Relaxed structures: SiO2

One point defect at a time was put into SiO2: O vacancy; Si vacancy. The perfect cell has 24 atoms. Its lattice was held, and the atoms relaxed.

SiO2 (I-42d), relaxed in LDA (VASP):
{"group": "I-42d", "cell": {"a": 4.949, "c": 7.308}, "sites": [["O", "8d", 0.098, 0.25, 0.125], ["Si", "4a", 0, 0, 0]]}

A neutral O vacancy in SiO2 (I-42d), 24-atom cell, relaxed in PBEsol (GPAW) (doubtful):
23
Lattice="4.9669 4.9669 0 -4.9669 4.9669 0 0 -4.9669 7.3594" pbc="T T T"
Si -0.046 0.276 0.213
O -0.489 3.583 0.826
O 0.187 6.209 0.92
O 4.478 3.867 1.014
Si -0.046 2.207 1.627
Si 0 7.527 1.874
O 1.393 2.526 2.348
O -3.557 2.959 2.598
O -1.146 1.9 2.811
O 3.893 2.227 3.056
Si 2.383 2.42 3.64
Si -2.411 2.487 3.66
O 1.951 1.144 4.556
O -3.016 1.339 4.643
O -1.911 3.725 4.6
O 2.288 3.725 4.6
Si 2.556 -0.004 5.54
Si -2.584 0.064 5.56
O -1.074 0.257 6.143
O 3.82 0.583 6.388
O 1.41 -0.475 6.601
O -3.574 -0.043 6.851
Si 0 -0.077 7.325

A neutral O vacancy in SiO2 (I-42d), 24-atom cell, relaxed in LDA (VASP):
23
Lattice="4.9489 4.9489 0 -4.9489 4.9489 0 0 -4.9489 7.3082" pbc="T T T"
Si -0.039 0.275 0.21
O -0.447 3.566 0.819
O 0.13 6.186 0.914
O 4.502 3.857 1.008
Si -0.039 2.2 1.617
Si -0.006 7.498 1.858
O 1.382 2.496 2.347
O -3.548 2.895 2.573
O -1.136 1.932 2.789
O 3.867 2.261 3.026
Si 2.375 2.42 3.617
Si -2.404 2.473 3.63
O 1.984 1.153 4.531
O -2.965 1.321 4.604
O -1.961 3.712 4.568
O 2.266 3.712 4.568
Si 2.545 0.001 5.505
Si -2.574 0.054 5.518
O -1.082 0.213 6.109
O 3.813 0.542 6.346
O 1.401 -0.42 6.562
O -3.567 -0.021 6.788
Si -0.006 -0.074 7.277

A neutral Si vacancy in SiO2 (I-42d), 24-atom cell, spin-polarized, relaxed in PBEsol (GPAW) (doubtful):
{"group": "I-4", "cell": {"a": 7.024, "c": 14.719}, "sites": [["O", "8g", 0.0376, 0.8372, 0.0715], ["O", "8g", 0.0645, 0.3231, 0.8148], ["O", "8g", 0.088, 0.3317, 0.313], ["O", "8g", 0.094, 0.8249, 0.5585], ["Si", "2b", 0, 0, 0.5], ["Si", "2c", 0, 0.5, 0.25], ["Si", "2d", 0, 0.5, 0.75], ["Si", "8g", 0.235, 0.2377, 0.8776]]}

A neutral Si vacancy in SiO2 (I-42d), 24-atom cell, spin-polarized, relaxed in LDA (VASP):
{"group": "I-4", "cell": {"a": 6.999, "c": 14.616}, "sites": [["O", "8g", 0.0384, 0.8446, 0.0694], ["O", "8g", 0.0658, 0.3265, 0.8157], ["O", "8g", 0.0989, 0.3404, 0.313], ["O", "8g", 0.1011, 0.8301, 0.5583], ["Si", "2b", 0, 0, 0.5], ["Si", "2c", 0, 0.5, 0.25], ["Si", "2d", 0, 0.5, 0.75], ["Si", "8g", 0.2312, 0.2355, 0.8789]]}
